Relaxed structures: Au3Cu5

In Au3Cu5, one Cu atom in 20 (site 1 of 3) was replaced by Zn or Ag. All runs used one cell of 32 atoms, in which the atoms and the lattice relaxed.

Au3Cu5 (Cmmm), relaxed in HSE06:
{"group": "Cmmm", "cell": {"a": 7.636, "b": 7.704, "c": 3.853}, "sites": [["Au", "2b", 0, 0.5, 0], ["Au", "4j", 0, 0.2357, 0.5], ["Cu", "2a", 0, 0, 0], ["Cu", "4e", 0.25, 0.25, 0], ["Cu", "4h", 0.2484, 0.5, 0.5]]}

Zn substituting for Cu (site 1 of 3) in Au3Cu5 (Cmmm), 1 in 20, relaxed in r2SCAN:
{"group": "Fmmm", "cell": {"a": 7.704, "b": 14.968, "c": 15.417}, "sites": [["Au", "8h", 0, 0.2485, 0], ["Au", "8i", 0, 0, 0.2503], ["Au", "16j", 0.25, 0.25, 0.1328], ["Au", "16n", 0.2498, 0, 0.3825], ["Cu", "4b", 0, 0, 0.5], ["Cu", "8c", 0, 0.25, 0.25], ["Cu", "16k", 0.25, 0.1243, 0.25], ["Cu", "16m", 0, 0.1253, 0.3751], ["Cu", "16m", 0, 0.1258, 0.1266], ["Cu", "16o", 0.2467, 0.1265, 0.5], ["Zn", "4a", 0, 0, 0]]}

Zn substituting for Cu (site 1 of 3) in Au3Cu5 (Cmmm), 1 in 20, relaxed in PBEsol:
{"group": "Fmmm", "cell": {"a": 7.651, "b": 14.881, "c": 15.311}, "sites": [["Au", "8h", 0, 0.2484, 0], ["Au", "8i", 0, 0, 0.2502], ["Au", "16j", 0.25, 0.25, 0.1323], ["Au", "16n", 0.2496, 0, 0.382], ["Cu", "4b", 0, 0, 0.5], ["Cu", "8c", 0, 0.25, 0.25], ["Cu", "16k", 0.25, 0.1244, 0.25], ["Cu", "16m", 0, 0.1253, 0.3751], ["Cu", "16m", 0, 0.1258, 0.1266], ["Cu", "16o", 0.2466, 0.1264, 0.5], ["Zn", "4a", 0, 0, 0]]}

Zn substituting for Cu (site 1 of 3) in Au3Cu5 (Cmmm), 1 in 20, relaxed in HSE06:
{"group": "Fmmm", "cell": {"a": 7.755, "b": 15.2, "c": 15.451}, "sites": [["Au", "8h", 0, 0.2487, 0], ["Au", "8i", 0, 0, 0.2506], ["Au", "16j", 0.25, 0.25, 0.1322], ["Au", "16n", 0.2498, 0, 0.1181], ["Cu", "4b", 0, 0, 0.5], ["Cu", "8c", 0, 0.25, 0.25], ["Cu", "16k", 0.25, 0.1241, 0.25], ["Cu", "16m", 0, 0.1252, 0.3752], ["Cu", "16m", 0, 0.1258, 0.1264], ["Cu", "16o", 0.2473, 0.1268, 0.5], ["Zn", "4a", 0, 0, 0]]}

Ag substituting for Cu (site 1 of 3) in Au3Cu5 (Cmmm), 1 in 20, relaxed in r2SCAN:
{"group": "Fmmm", "cell": {"a": 7.789, "b": 14.769, "c": 15.581}, "sites": [["Ag", "4a", 0, 0, 0], ["Au", "8h", 0, 0.2432, 0], ["Au", "8i", 0, 0, 0.2483], ["Au", "16j", 0.25, 0.25, 0.1318], ["Au", "16n", 0.2426, 0, 0.3796], ["Cu", "4b", 0, 0, 0.5], ["Cu", "8c", 0, 0.25, 0.25], ["Cu", "16k", 0.25, 0.1252, 0.25], ["Cu", "16m", 0, 0.1263, 0.1295], ["Cu", "16m", 0, 0.1271, 0.3749], ["Cu", "16o", 0.2367, 0.1262, 0.5]]}

Ag substituting for Cu (site 1 of 3) in Au3Cu5 (Cmmm), 1 in 20, relaxed in PBEsol:
{"group": "Fmmm", "cell": {"a": 7.703, "b": 14.798, "c": 15.398}, "sites": [["Ag", "4a", 0, 0, 0], ["Au", "8h", 0, 0.2449, 0], ["Au", "8i", 0, 0, 0.2481], ["Au", "16j", 0.25, 0.25, 0.1315], ["Au", "16n", 0.2427, 0, 0.3793], ["Cu", "4b", 0, 0, 0.5], ["Cu", "8c", 0, 0.25, 0.25], ["Cu", "16k", 0.25, 0.1253, 0.25], ["Cu", "16m", 0, 0.1262, 0.1286], ["Cu", "16m", 0, 0.1268, 0.3745], ["Cu", "16o", 0.2394, 0.126, 0.5]]}

Ag substituting for Cu (site 1 of 3) in Au3Cu5 (Cmmm), 1 in 20, relaxed in HSE06:
{"group": "Fmmm", "cell": {"a": 7.798, "b": 15.141, "c": 15.55}, "sites": [["Ag", "4a", 0, 0, 0], ["Au", "8h", 0, 0.2465, 0], ["Au", "8i", 0, 0, 0.2477], ["Au", "16j", 0.25, 0.25, 0.1315], ["Au", "16n", 0.2421, 0, 0.3791], ["Cu", "4b", 0, 0, 0.5], ["Cu", "8c", 0, 0.25, 0.25], ["Cu", "16k", 0.25, 0.125, 0.25], ["Cu", "16m", 0, 0.1263, 0.1278], ["Cu", "16m", 0, 0.1267, 0.3742], ["Cu", "16o", 0.2417, 0.1262, 0.5]]}
